Monoclinic SrCaPd2In4Si2 from first principles

SrCaPd2In4Si2 was derived from CaPdGa2Si (Imm2) by replacing 50% of the Ca by Sr in an ordered pattern, then replacing Ga by In.

We optimised the atoms and lattice with plane-wave r2SCAN in our DFT code, keeping the symmetry. For comparison we relaxed it with PBEsol (our DFT code), the machine-learned potential PET-OMAD-S and the hybrid HSEsol (our DFT code).

Computing times, on virtual CPUs of a shared AMD EPYC server
Method | k-points | One run
r2SCAN (our DFT code) | 6×5×6 | 3 min on 1 CPU
PBEsol (our DFT code) | 6×5×6 | 1.8 min on 1 CPU
r2SCAN+SOC (our DFT code) | 6×5×6 | 2.1 min on 4 CPUs
r2SCAN-L (VASP) | 6×5×6 | not given
HSEsol (our DFT code) | 6×5×6 | 2 min on 6 CPUs
HSE06 (our DFT code) | 6×5×6 | 92 s on 8 CPUs
PET-OMAD-S | n/a | under 1 s on 1 CPU
One run is the wall time to compute the 10-atom cell from scratch, at fixed geometry with those k-points, plus any analysis of its bands, orbitals and charges, which differs between methods.

HSEsol tends to make a metal's bands too wide and its moments too large, so a GGA is often nearer to measurement. HSEsol is HSE06's screened hybrid on PBEsol in place of PBE. The density of states is a broadened average over interpolated bands, and can be 20% or more from the value at the Fermi level itself.

data_SrCaPd2In4Si2
_symmetry_space_group_name_H-M 'C2'
_symmetry_Int_Tables_number 5
_cell_length_a 6.187
_cell_length_b 11.738
_cell_length_c 6.135
_cell_angle_alpha 90
_cell_angle_beta 92.39
_cell_angle_gamma 90
loop_
_atom_site_label
_atom_site_fract_x
_atom_site_fract_y
_atom_site_fract_z
Si1 0 0.8855 0.5
Si2 0 0.3879 0
Sr1 0 0.9899 0
Ca1 0 0.4836 0.5
In1 0 0.612 0
In2 0 0.1092 0.5
In3 0.2479 0.2551 0.2507
Pd1 0.2443 0.2766 0.7468

Formation energy (eV/atom): r2SCAN gives −0.496, PBEsol gives −0.456, PET-OMAD-S gives −0.446
Volume per atom (Å³): r2SCAN gives 22.26, PBEsol gives 21.66, PET-OMAD-S gives 21.68, HSEsol gives 21.58
Bulk modulus (GPa): PET-OMAD-S gives 68
Density of states at E_F (states/eV per atom): r2SCAN gives 0.26, PBEsol gives 0.29, HSEsol gives 0.22

It has no band gap in r2SCAN, and the states at the Fermi level are mainly In p and Si p. It has none in HSEsol or HSE06 either.

At 0 K, PET-OMAD-S finds no imaginary vibration in a supercell of 80 atoms.